Relaxed structures: CaLa4Y

Films of CaLa4Y were cut with (110) or (101) faces. Each has the bulk's composition, and bare surfaces. The in-plane lattice was held at the bulk's, and all atoms relaxed.

CaLa4Y (P4/mmm), relaxed in PBEsol:
{"group": "P4/mmm", "cell": {"a": 3.668, "c": 15.426}, "sites": [["Ca", "1a", 0, 0, 0], ["La", "2g", 0, 0, 0.3402], ["La", "2h", 0.5, 0.5, 0.1856], ["Y", "1d", 0.5, 0.5, 0.5]]}

The (110) surface of CaLa4Y (P4/mmm), 10.4 Å film, relaxed in r2SCAN:
24
Lattice="15.7982 0 0 0 5.3384 0 0 0 20.7822" pbc="T T F"
Ca 0 2.669 6.195
La 2.968 0 6.449
La 12.83 0 6.449
La 5.378 2.669 6.617
La 10.42 2.669 6.617
Y 7.899 0 6.694
Ca 0 0 8.956
La 5.309 0 9.084
La 10.489 0 9.084
La 2.812 2.669 9.069
Y 7.899 2.669 9.08
La 12.987 2.669 9.069
La 2.812 0 11.713
Y 7.899 0 11.703
La 12.987 0 11.713
La 5.309 2.669 11.698
La 10.489 2.669 11.698
Ca 0 2.669 11.827
Y 7.899 2.669 14.088
La 5.378 0 14.165
La 10.42 0 14.165
La 2.968 2.669 14.333
La 12.83 2.669 14.333
Ca 0 0 14.587

The (110) surface of CaLa4Y (P4/mmm), 10.4 Å film, relaxed in PBEsol:
24
Lattice="15.4266 0 0 0 5.188 0 0 0 20.7822" pbc="T T F"
Ca 0 2.594 6.289
La 2.906 0 6.551
La 12.521 0 6.551
La 5.247 2.594 6.702
La 10.18 2.594 6.702
Y 7.713 0 6.778
Ca 0 0 8.986
La 5.173 0 9.138
La 10.254 0 9.138
La 2.751 2.594 9.114
Y 7.713 2.594 9.133
La 12.675 2.594 9.114
Y 7.713 0 11.649
La 5.173 2.594 11.644
La 10.254 2.594 11.644
La 2.751 0 11.668
La 12.675 0 11.668
Ca 0 2.594 11.796
Y 7.713 2.594 14.004
La 5.247 0 14.08
La 10.18 0 14.08
La 2.906 2.594 14.231
La 12.521 2.594 14.231
Ca 0 0 14.494

The (101) surface of CaLa4Y (P4/mmm), 10.7 Å film, relaxed in r2SCAN:
18
Lattice="16.2429 0 0 0 3.7748 0 0 0 22.5668" pbc="T T F"
La 10.165 0 6.603
La 2.958 1.887 6.665
Ca 15.557 0 7.402
Y 7.091 1.887 7.529
La 12.213 1.887 8.853
La 4.352 0 9.161
La 9.236 0 9.878
La 1.505 1.887 10.074
Ca 14.504 0 11.283
Y 6.383 1.887 11.283
La 11.26 1.887 12.493
La 3.529 0 12.689
La 8.413 0 13.405
La 0.552 1.887 13.714
Y 5.674 1.887 15.038
Ca 13.45 0 15.165
La 9.807 1.887 15.901
La 2.6 0 15.964

The (101) surface of CaLa4Y (P4/mmm), 10.7 Å film, relaxed in PBEsol:
18
Lattice="15.8568 0 0 0 3.6685 0 0 0 22.5668" pbc="T T F"
La 9.937 0 6.72
La 2.836 1.834 6.774
Ca 15.166 0 7.515
Y 6.944 1.834 7.655
La 11.884 1.834 8.933
La 4.239 0 9.166
La 9.016 0 9.962
La 1.482 1.834 10.131
Ca 14.159 0 11.283
Y 6.231 1.834 11.283
La 10.979 1.834 12.435
La 3.446 0 12.605
La 8.222 0 13.401
La 0.577 1.834 13.634
Y 5.517 1.834 14.912
Ca 13.153 0 15.052
La 2.524 0 15.847
La 9.625 1.834 15.793
